Relaxed structures: CoAuIn3

In CoAuIn3, one In atom in 18 (9-fold site) was replaced by Sn or Pb. All runs used one cell of 30 atoms, in which the atoms and the lattice relaxed.

CoAuIn3 (P3m1), relaxed in HSE06:
{"group": "P3m1", "cell": {"a": 4.509, "c": 5.52}, "sites": [["Au", "1a", 0, 0, 0.1613], ["Co", "1b", "1/3", "2/3", 0.8626], ["In", "1a", 0, 0, 0.6596], ["In", "1b", "1/3", "2/3", 0.3718], ["In", "1c", "2/3", "1/3", 0.9446]]}

CoAuIn3 (P3m1), relaxed in HISS:
{"group": "P3m1", "cell": {"a": 4.48, "c": 5.49}, "sites": [["Au", "1a", 0, 0, 0.1608], ["Co", "1b", "1/3", "2/3", 0.8627], ["In", "1a", 0, 0, 0.6597], ["In", "1b", "1/3", "2/3", 0.3724], ["In", "1c", "2/3", "1/3", 0.9444]]}

Sn substituting for In (9-fold site) in CoAuIn3 (P3m1), 1 in 18, relaxed in r2SCAN:
{"group": "P31m", "cell": {"a": 7.818, "c": 11.085}, "sites": [["Au", "3c", 0, 0.3316, 0.083], ["Au", "3c", 0, 0.3357, 0.5821], ["Co", "3c", 0, 0.6666, 0.4301], ["Co", "3c", 0, 0.675, 0.9304], ["In", "1a", 0, 0, 0.4725], ["In", "2b", "1/3", "2/3", 0.4723], ["In", "2b", "1/3", "2/3", 0.9757], ["In", "3c", 0, 0.3325, 0.3311], ["In", "3c", 0, 0.344, 0.8295], ["In", "3c", 0, 0.6655, 0.1866], ["In", "3c", 0, 0.6717, 0.6841], ["Sn", "1a", 0, 0, 0.9613]]}

Sn substituting for In (9-fold site) in CoAuIn3 (P3m1), 1 in 18, relaxed in PBEsol:
{"group": "P31m", "cell": {"a": 7.776, "c": 11.019}, "sites": [["Au", "3c", 0, 0.3305, 0.0816], ["Au", "3c", 0, 0.336, 0.5808], ["Co", "3c", 0, 0.6665, 0.4314], ["Co", "3c", 0, 0.6743, 0.9317], ["In", "1a", 0, 0, 0.4732], ["In", "2b", "1/3", "2/3", 0.4727], ["In", "2b", "1/3", "2/3", 0.9766], ["In", "3c", 0, 0.3322, 0.3301], ["In", "3c", 0, 0.345, 0.8286], ["In", "3c", 0, 0.6651, 0.1869], ["In", "3c", 0, 0.6726, 0.6846], ["Sn", "1a", 0, 0, 0.9614]]}

Sn substituting for In (9-fold site) in CoAuIn3 (P3m1), 1 in 18, relaxed in HSE06:
{"group": "P31m", "cell": {"a": 7.796, "c": 11.079}, "sites": [["Au", "3c", 0, 0.6645, 0.4191], ["Au", "3c", 0, 0.6689, 0.9185], ["Co", "3c", 0, 0.3237, 0.0686], ["Co", "3c", 0, 0.3331, 0.5691], ["In", "1a", 0, 0, 0.5277], ["In", "2b", "1/3", "2/3", 0.0238], ["In", "2b", "1/3", "2/3", 0.5276], ["In", "3c", 0, 0.3283, 0.3153], ["In", "3c", 0, 0.3344, 0.8126], ["In", "3c", 0, 0.656, 0.1709], ["In", "3c", 0, 0.6673, 0.6694], ["Sn", "1a", 0, 0, 0.0392]]}

Sn substituting for In (9-fold site) in CoAuIn3 (P3m1), 1 in 18, relaxed in HISS:
{"group": "P31m", "cell": {"a": 7.744, "c": 11.025}, "sites": [["Au", "3c", 0, 0.3311, 0.0811], ["Au", "3c", 0, 0.3358, 0.5806], ["Co", "3c", 0, 0.6669, 0.431], ["Co", "3c", 0, 0.6765, 0.9314], ["In", "1a", 0, 0, 0.473], ["In", "2b", "1/3", "2/3", 0.472], ["In", "2b", "1/3", "2/3", 0.976], ["In", "3c", 0, 0.3322, 0.3305], ["In", "3c", 0, 0.3432, 0.829], ["In", "3c", 0, 0.6653, 0.1879], ["In", "3c", 0, 0.6713, 0.6851], ["Sn", "1a", 0, 0, 0.9611]]}

Pb substituting for In (9-fold site) in CoAuIn3 (P3m1), 1 in 18, relaxed in r2SCAN:
{"group": "P31m", "cell": {"a": 7.856, "c": 11.073}, "sites": [["Au", "3c", 0, 0.6592, 0.9155], ["Au", "3c", 0, 0.6645, 0.4182], ["Co", "3c", 0, 0.3324, 0.0707], ["Co", "3c", 0, 0.3337, 0.5691], ["In", "1a", 0, 0, 0.5297], ["In", "2b", "1/3", "2/3", 0.0238], ["In", "2b", "1/3", "2/3", 0.5267], ["In", "3c", 0, 0.3261, 0.3165], ["In", "3c", 0, 0.3285, 0.813], ["In", "3c", 0, 0.6512, 0.1711], ["In", "3c", 0, 0.6646, 0.6683], ["Pb", "1a", 0, 0, 0.0418]]}

Pb substituting for In (9-fold site) in CoAuIn3 (P3m1), 1 in 18, relaxed in PBEsol:
{"group": "P31m", "cell": {"a": 7.811, "c": 11.004}, "sites": [["Au", "3c", 0, 0.6602, 0.9171], ["Au", "3c", 0, 0.6645, 0.4195], ["Co", "3c", 0, 0.3328, 0.0692], ["Co", "3c", 0, 0.3338, 0.5678], ["In", "1a", 0, 0, 0.5294], ["In", "2b", "1/3", "2/3", 0.0232], ["In", "2b", "1/3", "2/3", 0.526], ["In", "3c", 0, 0.3256, 0.3159], ["In", "3c", 0, 0.3288, 0.8128], ["In", "3c", 0, 0.651, 0.172], ["In", "3c", 0, 0.6646, 0.6694], ["Pb", "1a", 0, 0, 0.0409]]}

Pb substituting for In (9-fold site) in CoAuIn3 (P3m1), 1 in 18, relaxed in HSE06:
{"group": "P31m", "cell": {"a": 7.832, "c": 11.065}, "sites": [["Au", "3c", 0, 0.6616, 0.917], ["Au", "3c", 0, 0.6644, 0.4193], ["Co", "3c", 0, 0.3311, 0.0698], ["Co", "3c", 0, 0.3336, 0.5684], ["In", "1a", 0, 0, 0.5296], ["In", "2b", "1/3", "2/3", 0.0233], ["In", "2b", "1/3", "2/3", 0.5268], ["In", "3c", 0, 0.3257, 0.3159], ["In", "3c", 0, 0.3298, 0.8122], ["In", "3c", 0, 0.6507, 0.1714], ["In", "3c", 0, 0.6651, 0.6688], ["Pb", "1a", 0, 0, 0.0419]]}

Pb substituting for In (9-fold site) in CoAuIn3 (P3m1), 1 in 18, relaxed in HISS:
{"group": "P31m", "cell": {"a": 7.777, "c": 11.016}, "sites": [["Au", "3c", 0, 0.662, 0.9173], ["Au", "3c", 0, 0.664, 0.4195], ["Co", "3c", 0, 0.3304, 0.0699], ["Co", "3c", 0, 0.3334, 0.5685], ["In", "1a", 0, 0, 0.5286], ["In", "2b", "1/3", "2/3", 0.0238], ["In", "2b", "1/3", "2/3", 0.5272], ["In", "3c", 0, 0.3262, 0.3156], ["In", "3c", 0, 0.3306, 0.8117], ["In", "3c", 0, 0.6516, 0.1714], ["In", "3c", 0, 0.6661, 0.6688], ["Pb", "1a", 0, 0, 0.0412]]}
